Crystal record: Al3Te4 (C2/m)

This crystal was derived from Sc3Te4 (C2/m) by replacing Sc by Al.

Method
VASP relaxed the cell in r2SCAN, with PBE PAW potentials (Al, Te), a 450 eV cutoff, Gaussian smearing of 0.1 eV. A copy was also relaxed with PBEsol (VASP) and the machine-learned potential PET-OMat-S.

Computing times, on virtual CPUs of a shared Intel Xeon server
Method | k-points | One run
r2SCAN (VASP) | 10×6×10 | not given
r2SCAN (GPAW) | 10×6×10 | 7.7 min on 8 CPUs
PBEsol (VASP) | 10×6×10 | not given
rMS-RPBEl (VASP) | 10×6×10 | not given
PET-OMat-S | n/a | under 1 s on 1 CPU
One run is the wall time to compute the 7-atom cell from scratch, at fixed geometry with those k-points, plus any analysis of its bands, orbitals and charges, which differs between methods.

The density of states is a broadened average over interpolated bands, and can be 20% or more from the value at the Fermi level itself.

Structure
The crystal is monoclinic (C2/m). Its primitive cell in extended XYZ format, in Å:
7
Lattice="0 4.0082 0 -3.1015 0 6.2629 7.3484 -2.0041 0.1715" pbc="T T T"
Al 0 0 0
Al 2.984 0 1.91
Al 1.262 2.004 4.524
Te 0.382 0 2.899
Te 3.865 2.004 3.535
Te 5.312 0 0.24
Te -1.065 2.004 6.195

Properties
Property | r2SCAN | PBEsol | PET-OMat-S
Formation energy (eV/atom) | −0.377 | −0.329 | −0.321
Volume per atom (Å³) | 26.66 | 25.81 | 27.17
Bulk modulus (GPa) | n/a | n/a | 39
Density of states at E_F (states/eV per atom) | 0.20 | 0.23 | n/a

It has no band gap in r2SCAN, and the states at the Fermi level are mainly Te p and Al s.

Stability
At 0 K, PET-OMat-S finds no imaginary vibration in a supercell of 28 atoms.